Relaxed structures: SrNi2As2

One point defect at a time was put into strained SrNi2As2: As vacancy; Ni-on-As antisite. The perfect cell has 25 atoms. Its lattice was held, and the atoms relaxed.

SrNi2As2 (I4/mmm), under +3% of biaxial strain in the (001) plane (on the ordered crystal's own axes), relaxed in PBE (VASP):
{"group": "I4/mmm", "cell": {"a": 4.279, "c": 10.156}, "sites": [["As", "4e", 0, 0, 0.3583], ["Ni", "4d", 0, 0.5, 0.25], ["Sr", "2a", 0, 0, 0]]}

A neutral As vacancy in SrNi2As2 (I4/mmm), under +3% of biaxial strain in the (001) plane (on the ordered crystal's own axes), 25-atom cell, relaxed in PBE (VASP):
{"group": "I4", "cell": {"a": 9.569, "c": 10.156}, "sites": [["As", "2a", 0, 0, 0.1713], ["As", "8c", 0.0758, 0.294, 0.9302], ["As", "8c", 0.105, 0.2936, 0.6465], ["Ni", "4b", 0, 0.5, 0.0471], ["Ni", "8c", 0.11, 0.8158, 0.0468], ["Ni", "8c", 0.1206, 0.7448, 0.5698], ["Sr", "2a", 0, 0, 0.7776], ["Sr", "8c", 0.0899, 0.2888, 0.3105]]}

A neutral Ni-on-As antisite in SrNi2As2 (I4/mmm), under +3% of biaxial strain in the (001) plane (on the ordered crystal's own axes), 25-atom cell, relaxed in PBE (VASP):
{"group": "I4", "cell": {"a": 9.569, "c": 10.156}, "sites": [["As", "2a", 0, 0, 0.1837], ["As", "8c", 0.1098, 0.3004, 0.9497], ["As", "8c", 0.1098, 0.2989, 0.649], ["Ni", "2a", 0, 0, 0.4065], ["Ni", "4b", 0, 0.5, 0.0509], ["Ni", "8c", 0.0853, 0.81, 0.5493], ["Ni", "8c", 0.0856, 0.8111, 0.0522], ["Sr", "2a", 0, 0, 0.798], ["Sr", "8c", 0.1011, 0.3037, 0.3023]]}
